Crystal record: KYF4 (P4/mmm)

KYF4 was derived from NaYF4 (P4/mmm) by replacing Na by K.

VASP relaxed the cell in r2SCAN, with PBE PAW potentials (F, K_sv, Y_sv), a 520 eV cutoff, Gaussian smearing of 0.02 eV. That geometry also served for G0W0@r2SCAN (VASP).

Computing times, on virtual CPUs of a shared Intel Xeon server
Method | k-points | One run
r2SCAN (VASP) | 7×7×5 | not given
TPSS (Quantum ESPRESSO) | 7×7×5 | 3.1 min on 2 CPUs
TASK (VASP) | 7×7×5 | not given
CAM-B3LYP (VASP) | 4×4×3 | not given
HSE06 (Quantum ESPRESSO) | 4×4×3 | 2.4 min on 16 CPUs
G0W0@r2SCAN (VASP) | 4×4×3 | not given
evGW0@PBEsol (VASP) | 4×4×3 | not given
G0W0+BSE (VASP) | 5×5×4 | not given
One run is the wall time to compute the 6-atom cell from scratch, at fixed geometry with those k-points, plus any analysis of its bands, orbitals and charges, which differs between methods. The time of a method with +BSE in its name includes its semilocal bands and screening, but not the run whose gap it borrows.

The G0W0@r2SCAN gap is rough, as its basis and k-mesh aren't fully converged. For the thermal conductivity, force constants were fitted to randomly displaced supercells, with k-meshes of their own, for the phonons' Boltzmann equation with three-phonon, four-phonon and isotope scattering. The crystal is perfect, ordered and at its 0 K volume, and conduction and scattering by electrons are left out. With r2SCAN or PBEsol, half of about 90 measured crystals came within a fifth and nine in ten within a factor of 2, not counting the softest and most anharmonic, for which no value is given. Heat that tunnels between modes is added, by Wigner's formula. Where no program gave Born charges under r2SCAN, PBEsol's were used, which in eleven tests changed a value by up to 4%. A learned potential lacks long-range dipole forces, and is typically 10 to 25% from DFT.

data_KYF4
_symmetry_space_group_name_H-M 'P4/mmm'
_symmetry_Int_Tables_number 123
_cell_length_a 3.837
_cell_length_b 3.837
_cell_length_c 6.165
_cell_angle_alpha 90
_cell_angle_beta 90
_cell_angle_gamma 90
loop_
_atom_site_label
_atom_site_fract_x
_atom_site_fract_y
_atom_site_fract_z
F1 0 0.5 0.2957
K1 0 0 0
Y1 0.5 0.5 0.5

Method | Band gap (eV) | Formation energy (eV/atom) | Volume per atom (Å³) | Mean lattice thermal conductivity at 300 K (W/(m K))
r2SCAN | 7.24 | −4.027 | 15.13 | 5.58
G0W0@r2SCAN | 10.16 | n/a | n/a | n/a

In r2SCAN the gap is indirect; the valence edge is mainly F p. The self-consistent evGW0@PBEsol in the program VASP gives a band gap of 10.50 eV. LDA in the program GPAW disagrees on the volume per atom, giving 14.07 Å³. Excitons were added by the Bethe-Salpeter equation (G0W0+BSE, in VASP), on PBEsol bands moved rigidly to the gap of G0W0@r2SCAN. In tests, such excitons' binding energies lay up to 35% above those of published calculations. The ions are held still. In a polar crystal their screening weakens the real binding, at times severalfold if it is well under 1 eV. The equation's k-mesh and limited bands can put its refractive index 5% off, or 10% near the absorption edge. Too narrow a borrowed gap puts the excitons too low by as much, and an index too high. In G0W0+BSE, the lowest direct exciton's binding energy is 2.10 eV, the lowest bright exciton's energy is 8.93 eV and the mean refractive index at 589 nm is 1.52. The binding energy counts from the smallest direct gap, and that exciton is dark or weak.

At 0 K, r2SCAN finds no imaginary vibration at the zone centre.